Relaxed structures: Rh3Pt3Au2Zn4

A uniaxial stress strained Rh3Pt3Au2Zn4 along [001]. Positive strain is tensile. The atoms and the rest of the lattice relaxed, so that the only stress is the imposed one.

Rh3Pt3Au2Zn4 (I4/mmm), -0.8% uniaxial strain along [001], relaxed in r2SCAN:
{"group": "I4/mmm", "cell": {"a": 4.225, "c": 19.471}, "sites": [["Au", "4d", 0, 0.5, 0.25], ["Pt", "2b", 0, 0, 0.5], ["Pt", "4e", 0, 0, 0.1534], ["Rh", "2a", 0, 0, 0], ["Rh", "4e", 0, 0, 0.3458], ["Zn", "8g", 0, 0.5, 0.0786]]}

Rh3Pt3Au2Zn4 (I4/mmm), -0.8% uniaxial strain along [001], relaxed in PBEsol:
{"group": "I4/mmm", "cell": {"a": 4.194, "c": 19.421}, "sites": [["Au", "4d", 0, 0.5, 0.25], ["Pt", "2b", 0, 0, 0.5], ["Pt", "4e", 0, 0, 0.1543], ["Rh", "2a", 0, 0, 0], ["Rh", "4e", 0, 0, 0.3449], ["Zn", "8g", 0, 0.5, 0.0788]]}

Rh3Pt3Au2Zn4 (I4/mmm), -0.8% uniaxial strain along [001], relaxed in HSE06:
{"group": "I4/mmm", "cell": {"a": 4.237, "c": 19.422}, "sites": [["Au", "4d", 0, 0.5, 0.25], ["Pt", "2b", 0, 0, 0.5], ["Pt", "4e", 0, 0, 0.1543], ["Rh", "2a", 0, 0, 0], ["Rh", "4e", 0, 0, 0.3457], ["Zn", "8g", 0, 0.5, 0.0791]]}

Rh3Pt3Au2Zn4 (I4/mmm), -1.6% uniaxial strain along [001], relaxed in r2SCAN:
{"group": "I4/mmm", "cell": {"a": 4.241, "c": 19.314}, "sites": [["Au", "4d", 0, 0.5, 0.25], ["Pt", "2b", 0, 0, 0.5], ["Pt", "4e", 0, 0, 0.1535], ["Rh", "2a", 0, 0, 0], ["Rh", "4e", 0, 0, 0.3457], ["Zn", "8g", 0, 0.5, 0.0787]]}

Rh3Pt3Au2Zn4 (I4/mmm), -1.6% uniaxial strain along [001], relaxed in PBEsol:
{"group": "I4/mmm", "cell": {"a": 4.21, "c": 19.264}, "sites": [["Au", "4d", 0, 0.5, 0.25], ["Pt", "2b", 0, 0, 0.5], ["Pt", "4e", 0, 0, 0.1544], ["Rh", "2a", 0, 0, 0], ["Rh", "4e", 0, 0, 0.3449], ["Zn", "8g", 0, 0.5, 0.0789]]}

Rh3Pt3Au2Zn4 (I4/mmm), -1.6% uniaxial strain along [001], relaxed in HSE06:
{"group": "I4/mmm", "cell": {"a": 4.254, "c": 19.266}, "sites": [["Au", "4d", 0, 0.5, 0.25], ["Pt", "2b", 0, 0, 0.5], ["Pt", "4e", 0, 0, 0.1542], ["Rh", "2a", 0, 0, 0], ["Rh", "4e", 0, 0, 0.3457], ["Zn", "8g", 0, 0.5, 0.0792]]}

Rh3Pt3Au2Zn4 (I4/mmm), -2.4% uniaxial strain along [001], relaxed in r2SCAN (doubtful: two programs disagree under PBEsol):
{"group": "I4/mmm", "cell": {"a": 4.257, "c": 19.157}, "sites": [["Au", "4d", 0, 0.5, 0.25], ["Pt", "2b", 0, 0, 0.5], ["Pt", "4e", 0, 0, 0.1536], ["Rh", "2a", 0, 0, 0], ["Rh", "4e", 0, 0, 0.3456], ["Zn", "8g", 0, 0.5, 0.0788]]}

Rh3Pt3Au2Zn4 (I4/mmm), -2.4% uniaxial strain along [001], relaxed in PBEsol (doubtful: two programs disagree under PBEsol):
{"group": "I4/mmm", "cell": {"a": 4.226, "c": 19.108}, "sites": [["Au", "4d", 0, 0.5, 0.25], ["Pt", "2b", 0, 0, 0.5], ["Pt", "4e", 0, 0, 0.1544], ["Rh", "2a", 0, 0, 0], ["Rh", "4e", 0, 0, 0.3448], ["Zn", "8g", 0, 0.5, 0.079]]}

Rh3Pt3Au2Zn4 (I4/mmm), -2.4% uniaxial strain along [001], relaxed in HSE06:
{"group": "I4/mmm", "cell": {"a": 4.27, "c": 19.109}, "sites": [["Au", "4d", 0, 0.5, 0.25], ["Pt", "2b", 0, 0, 0.5], ["Pt", "4e", 0, 0, 0.1542], ["Rh", "2a", 0, 0, 0], ["Rh", "4e", 0, 0, 0.3457], ["Zn", "8g", 0, 0.5, 0.0793]]}

Rh3Pt3Au2Zn4 (I4/mmm), -2.4% uniaxial strain along [001], other dimensions held, relaxed in r2SCAN:
{"group": "I4/mmm", "cell": {"a": 4.209, "c": 19.157}, "sites": [["Au", "4d", 0, 0.5, 0.25], ["Pt", "2b", 0, 0, 0.5], ["Pt", "4e", 0, 0, 0.1537], ["Rh", "2a", 0, 0, 0], ["Rh", "4e", 0, 0, 0.3456], ["Zn", "8g", 0, 0.5, 0.0787]]}

Rh3Pt3Au2Zn4 (I4/mmm), -2.4% uniaxial strain along [001], other dimensions held, relaxed in PBEsol:
{"group": "I4/mmm", "cell": {"a": 4.178, "c": 19.108}, "sites": [["Au", "4d", 0, 0.5, 0.25], ["Pt", "2b", 0, 0, 0.5], ["Pt", "4e", 0, 0, 0.1545], ["Rh", "2a", 0, 0, 0], ["Rh", "4e", 0, 0, 0.3448], ["Zn", "8g", 0, 0.5, 0.0788]]}

Rh3Pt3Au2Zn4 (I4/mmm), -2.4% uniaxial strain along [001], other dimensions held, relaxed in HSE06:
{"group": "I4/mmm", "cell": {"a": 4.222, "c": 19.109}, "sites": [["Au", "4d", 0, 0.5, 0.25], ["Pt", "2b", 0, 0, 0.5], ["Pt", "4e", 0, 0, 0.1544], ["Rh", "2a", 0, 0, 0], ["Rh", "4e", 0, 0, 0.3455], ["Zn", "8g", 0, 0.5, 0.0791]]}
